Monoclinic BaSrGe4Sb4 from first principles

This crystal was built from SrGe2P2 (R-3m) by replacing 50% of the Sr by Ba in an ordered pattern, then replacing P by Sb.

How was it computed?
We optimised the atoms and lattice with plane-wave r2SCAN+rVV10 in our DFT code, keeping the symmetry. We then ran the hybrid r2SCANh (VASP) on the result. For comparison we relaxed it with rVV10 (our DFT code).

Computing times, on virtual CPUs of a shared AMD EPYC server
Method | k-points | One run
r2SCAN+rVV10 (our DFT code) | 6×4×3 | 48 s on 2 CPUs
r2SCAN+rVV10 (VASP) | 6×4×3 | not given
rVV10 (our DFT code) | 6×4×3 | 71 s on 1 CPU
r2SCAN (GPAW) | 6×4×3 | not given
r2SCANh (VASP) | 4×2×2 | not given
HSE06 (our DFT code) | 4×2×2 | 1.7 min on 1 CPU
One run is the wall time to compute the 10-atom cell from scratch, at fixed geometry with those k-points, plus any analysis of its bands, orbitals and charges, which differs between methods. Semilocal runs correct the energies, forces and stresses of HSE06 (our DFT code) for a coarse k-mesh, and a single run's time leaves them out.

Spin-orbit coupling is left out of the properties listed below, though the crystal holds Sb. r2SCANh is a global hybrid on r2SCAN.

Where are the atoms?
data_BaSrGe4Sb4
_symmetry_space_group_name_H-M 'P2/m'
_symmetry_Int_Tables_number 10
_cell_length_a 7.407
_cell_length_b 4.285
_cell_length_c 9.448
_cell_angle_alpha 90
_cell_angle_beta 105.07
_cell_angle_gamma 90
loop_
_atom_site_label
_atom_site_fract_x
_atom_site_fract_y
_atom_site_fract_z
Sb1 0.0889 0.5 0.7438
Sb2 0.4249 0 0.2521
Ge1 0.1992 0 0.5991
Ge2 0.2948 0.5 0.3887
Ba1 0 0 0
Sr1 0.5 0.5 0

Ba has 6 Sb at 3.42 Å; Sr has 6 Sb at 3.36 Å; Ge has 3 Sb at 2.77 to 2.80 Å.

What is known of its stability?
At 0 K, r2SCAN+rVV10 finds no imaginary vibration at the zone centre, though vdW-DF3-opt1 in the program Quantum ESPRESSO finds a vibration that is very soft or unstable.

What does the calculation predict?
Property | r2SCAN+rVV10 | r2SCANh | rVV10
Band gap (eV) | 0.00 | 0.25 | 0.00
Formation energy (eV/atom) | −0.336 | n/a | −0.321
Volume per atom (Å³) | 28.96 | n/a | 30.90
Bulk modulus (GPa) | n/a | n/a | 36
Shear modulus (GPa) | n/a | n/a | 21
Highest TO phonon at Γ (cm⁻¹) | 176 | n/a | 171

It has no band gap in r2SCAN+rVV10.